Relaxed structures: InSiTe3

In InSiTe3, one Si atom in 6 was replaced by B or Bi. All runs used one cell of 30 atoms, in which the atoms and the lattice relaxed.

B substituting for Si in InSiTe3 (P-31m), 1 in 6, relaxed in r2SCAN+D3(BJ):
{"group": "R3m", "cell": {"a": 12.155, "c": 21.526}, "sites": [["B", "3a", 0, 0, 0.9534], ["In", "18c", 0.0002, 0.3289, 0.9992], ["Si", "3a", 0, 0, 0.0459], ["Si", "3a", 0, 0, 0.2804], ["Si", "3a", 0, 0, 0.3876], ["Si", "3a", 0, 0, 0.6104], ["Si", "3a", 0, 0, 0.7175], ["Te", "9b", 0.1017, 0.2034, 0.9176], ["Te", "9b", 0.1064, 0.5532, 0.2428], ["Te", "9b", 0.107, 0.5535, 0.912], ["Te", "9b", 0.2201, 0.4401, 0.089], ["Te", "9b", 0.2202, 0.4403, 0.4193], ["Te", "9b", 0.2217, 0.4434, 0.756]]}

B substituting for Si in InSiTe3 (P-31m), 1 in 6, relaxed in rVV10:
{"group": "R3m", "cell": {"a": 12.393, "c": 21.364}, "sites": [["B", "3a", 0, 0, 0.9529], ["In", "18c", 0.0001, 0.3288, 0.9991], ["Si", "3a", 0, 0, 0.0471], ["Si", "3a", 0, 0, 0.2785], ["Si", "3a", 0, 0, 0.388], ["Si", "3a", 0, 0, 0.6098], ["Si", "3a", 0, 0, 0.7192], ["Te", "9b", 0.1004, 0.2009, 0.9152], ["Te", "9b", 0.1077, 0.5538, 0.24], ["Te", "9b", 0.1079, 0.554, 0.9087], ["Te", "9b", 0.2206, 0.4412, 0.4222], ["Te", "9b", 0.2207, 0.4415, 0.0914], ["Te", "9b", 0.2221, 0.4442, 0.759]]}

B substituting for Si in InSiTe3 (P-31m), 1 in 6, relaxed in r2SCAN+rVV10:
{"group": "R3m", "cell": {"a": 12.162, "c": 21.512}, "sites": [["B", "3a", 0, 0, 0.9531], ["In", "18c", 0.0001, 0.3288, 0.9992], ["Si", "3a", 0, 0, 0.0458], ["Si", "3a", 0, 0, 0.2801], ["Si", "3a", 0, 0, 0.3875], ["Si", "3a", 0, 0, 0.6106], ["Si", "3a", 0, 0, 0.7179], ["Te", "9b", 0.1018, 0.2035, 0.9174], ["Te", "9b", 0.1064, 0.5532, 0.2428], ["Te", "9b", 0.1068, 0.5534, 0.9119], ["Te", "9b", 0.22, 0.4401, 0.0891], ["Te", "9b", 0.2201, 0.4401, 0.4195], ["Te", "9b", 0.2217, 0.4434, 0.7561]]}

Bi substituting for Si in InSiTe3 (P-31m), 1 in 6, relaxed in r2SCAN+D3(BJ):
{"group": "R3m", "cell": {"a": 12.421, "c": 21.582}, "sites": [["Bi", "3a", 0, 0, 0.9097], ["In", "18c", 0.0012, 0.3362, 0.0033], ["Si", "3a", 0, 0, 0.0349], ["Si", "3a", 0, 0, 0.2852], ["Si", "3a", 0, 0, 0.3921], ["Si", "3a", 0, 0, 0.6148], ["Si", "3a", 0, 0, 0.7218], ["Te", "9b", 0.0625, 0.5312, 0.578], ["Te", "9b", 0.1089, 0.5545, 0.2494], ["Te", "9b", 0.1104, 0.5552, 0.9164], ["Te", "9b", 0.2152, 0.1076, 0.0808], ["Te", "9b", 0.2216, 0.4432, 0.0922], ["Te", "9b", 0.2216, 0.4433, 0.4237]]}

Bi substituting for Si in InSiTe3 (P-31m), 1 in 6, relaxed in rVV10:
{"group": "R3m", "cell": {"a": 12.669, "c": 21.329}, "sites": [["Bi", "3a", 0, 0, 0.9218], ["In", "18c", 0.0009, 0.3375, 0.0025], ["Si", "3a", 0, 0, 0.0487], ["Si", "3a", 0, 0, 0.2818], ["Si", "3a", 0, 0, 0.3917], ["Si", "3a", 0, 0, 0.6134], ["Si", "3a", 0, 0, 0.7233], ["Te", "9b", 0.0679, 0.534, 0.572], ["Te", "9b", 0.11, 0.22, 0.2434], ["Te", "9b", 0.1108, 0.5554, 0.2451], ["Te", "9b", 0.2197, 0.1099, 0.0866], ["Te", "9b", 0.2217, 0.1109, 0.4274], ["Te", "9b", 0.2221, 0.1111, 0.7603]]}

Bi substituting for Si in InSiTe3 (P-31m), 1 in 6, relaxed in r2SCAN+rVV10:
{"group": "R3m", "cell": {"a": 12.424, "c": 21.568}, "sites": [["Bi", "3a", 0, 0, 0.9092], ["In", "18c", 0.0012, 0.3361, 0.0034], ["Si", "3a", 0, 0, 0.0345], ["Si", "3a", 0, 0, 0.2852], ["Si", "3a", 0, 0, 0.3924], ["Si", "3a", 0, 0, 0.6147], ["Si", "3a", 0, 0, 0.7219], ["Te", "9b", 0.0624, 0.5312, 0.5779], ["Te", "9b", 0.1087, 0.5544, 0.2493], ["Te", "9b", 0.1102, 0.5551, 0.9164], ["Te", "9b", 0.2151, 0.1075, 0.0809], ["Te", "9b", 0.2215, 0.4429, 0.0924], ["Te", "9b", 0.2216, 0.4432, 0.4238]]}
